Relaxed structures: TiSiC2

In TiSiC2, every Ti atom was replaced by Zr or Hf. Each began in the structure of TiSiC2, and the atoms and the lattice relaxed within its symmetry.

TiSiC2 (Pmn21), relaxed in PBEsol (our DFT code):
{"group": "Pmn2_1", "cell": {"a": 3.165, "b": 6.583, "c": 4.439}, "sites": [["C", "2a", 0, 0.3589, 0.0187], ["C", "2a", 0, 0.8898, 0.9874], ["Si", "2a", 0, 0.1156, 0.2517], ["Ti", "2a", 0, 0.6276, 0.2422]]}

TiSiC2 (Pmn21), relaxed in BEEF-vdW (VASP):
{"group": "Pmn2_1", "cell": {"a": 3.185, "b": 6.619, "c": 4.488}, "sites": [["C", "2a", 0, 0.3585, 0.0206], ["C", "2a", 0, 0.8907, 0.9853], ["Si", "2a", 0, 0.1152, 0.2504], ["Ti", "2a", 0, 0.6285, 0.2437]]}

ZrSiC2 (Pmn21), relaxed in PBEsol (our DFT code):
{"group": "Pmn2_1", "cell": {"a": 3.308, "b": 8.021, "c": 3.466}, "sites": [["C", "2a", 0, 0.3513, 0.1179], ["C", "2a", 0, 0.9099, 0.0099], ["Si", "2a", 0, 0.1153, 0.2428], ["Zr", "2a", 0, 0.6393, 0.1295]]}

ZrSiC2 (Pmn21), relaxed in BEEF-vdW (VASP):
{"group": "Pmn2_1", "cell": {"a": 3.329, "b": 8.026, "c": 3.533}, "sites": [["C", "2a", 0, 0.3495, 0.1178], ["C", "2a", 0, 0.9108, 0.0033], ["Si", "2a", 0, 0.1134, 0.2453], ["Zr", "2a", 0, 0.6394, 0.1336]]}

HfSiC2 (Pmn21), relaxed in PBEsol (our DFT code):
{"group": "Pmn2_1", "cell": {"a": 3.278, "b": 7.996, "c": 3.427}, "sites": [["C", "2a", 0, 0.3526, 0.1156], ["C", "2a", 0, 0.907, 0.0154], ["Hf", "2a", 0, 0.6383, 0.1283], ["Si", "2a", 0, 0.1153, 0.2407]]}

HfSiC2 (Pmn21), relaxed in BEEF-vdW (VASP):
{"group": "Pmn2_1", "cell": {"a": 3.299, "b": 7.995, "c": 3.487}, "sites": [["C", "2a", 0, 0.3511, 0.1152], ["C", "2a", 0, 0.9079, 0.0093], ["Hf", "2a", 0, 0.6384, 0.1317], ["Si", "2a", 0, 0.1137, 0.2438]]}

ZrSiC2 (Pmn21), held on the lattice of TiSiC2, relaxed in r2SCAN (our DFT code):
{"group": "Pmn2_1", "cell": {"a": 3.175, "b": 6.584, "c": 4.471}, "sites": [["C", "2a", 0, 0.3612, 0.0597], ["C", "2a", 0, 0.9143, 0.9524], ["Si", "2a", 0, 0.1117, 0.2385], ["Zr", "2a", 0, 0.6497, 0.2494]]}

ZrSiC2 (Pmn21), held on the lattice of TiSiC2, relaxed in PBEsol (our DFT code):
{"group": "Pmn2_1", "cell": {"a": 3.165, "b": 6.583, "c": 4.438}, "sites": [["C", "2a", 0, 0.3615, 0.0594], ["C", "2a", 0, 0.9135, 0.9535], ["Si", "2a", 0, 0.1117, 0.2395], ["Zr", "2a", 0, 0.6491, 0.2475]]}

ZrSiC2 (Pmn21), held on the lattice of TiSiC2, relaxed in BEEF-vdW (VASP):
{"group": "Pmn2_1", "cell": {"a": 3.185, "b": 6.619, "c": 4.488}, "sites": [["C", "2a", 0, 0.3591, 0.0576], ["C", "2a", 0, 0.9127, 0.9552], ["Si", "2a", 0, 0.1109, 0.2401], ["Zr", "2a", 0, 0.6476, 0.2471]]}
